Relaxed structures: MgLa2Ni4Ge3

One point defect at a time was put into MgLa2Ni4Ge3: Ge vacancy (4-fold site); Ge interstitial. The perfect cell has 30 atoms. Its lattice was held, and the atoms relaxed.

MgLa2Ni4Ge3 (P-4m2), relaxed in r2SCAN:
{"group": "P-4m2", "cell": {"a": 4.18, "c": 9.972}, "sites": [["Ge", "1b", 0.5, 0.5, 0], ["Ge", "2g", 0, 0.5, 0.3797], ["La", "2g", 0, 0.5, 0.7418], ["Mg", "1a", 0, 0, 0], ["Ni", "1c", 0.5, 0.5, 0.5], ["Ni", "1d", 0, 0, 0.5], ["Ni", "2g", 0, 0.5, 0.1391]]}

MgLa2Ni4Ge3 (P-4m2), relaxed in PBEsol:
{"group": "P-4m2", "cell": {"a": 4.148, "c": 9.882}, "sites": [["Ge", "1b", 0.5, 0.5, 0], ["Ge", "2g", 0, 0.5, 0.379], ["La", "2g", 0, 0.5, 0.7416], ["Mg", "1a", 0, 0, 0], ["Ni", "1c", 0.5, 0.5, 0.5], ["Ni", "1d", 0, 0, 0.5], ["Ni", "2g", 0, 0.5, 0.1392]]}

A neutral Ge vacancy (4-fold site) in MgLa2Ni4Ge3 (P-4m2), 30-atom cell, relaxed in r2SCAN:
{"group": "C222", "cell": {"a": 5.911, "b": 17.732, "c": 9.972}, "sites": [["Ge", "4g", 0, 0.1657, 0], ["Ge", "4k", 0.25, 0.25, 0.3719], ["Ge", "8l", 0.2465, 0.4144, 0.6109], ["La", "4k", 0.25, 0.25, 0.7477], ["La", "8l", 0.2486, 0.4181, 0.2678], ["Mg", "2a", 0, 0, 0], ["Mg", "4g", 0, 0.3447, 0], ["Ni", "2c", 0, 0.5, 0.5], ["Ni", "2d", 0, 0, 0.5], ["Ni", "4h", 0, 0.1704, 0.5], ["Ni", "4h", 0, 0.327, 0.5], ["Ni", "4k", 0.25, 0.25, 0.1282], ["Ni", "8l", 0.2161, 0.0904, 0.8441]]}

A neutral Ge vacancy (4-fold site) in MgLa2Ni4Ge3 (P-4m2), 30-atom cell, relaxed in PBEsol:
{"group": "C222", "cell": {"a": 5.866, "b": 17.598, "c": 9.882}, "sites": [["Ge", "4g", 0, 0.1656, 0], ["Ge", "4k", 0.25, 0.25, 0.3686], ["Ge", "8l", 0.2461, 0.4137, 0.6101], ["La", "4k", 0.25, 0.25, 0.7497], ["La", "8l", 0.2495, 0.4186, 0.2685], ["Mg", "2a", 0, 0, 0], ["Mg", "4g", 0, 0.3467, 0], ["Ni", "2c", 0, 0.5, 0.5], ["Ni", "2d", 0, 0, 0.5], ["Ni", "4h", 0, 0.1715, 0.5], ["Ni", "4h", 0, 0.3259, 0.5], ["Ni", "4k", 0.25, 0.25, 0.1263], ["Ni", "8l", 0.2158, 0.0896, 0.8433]]}
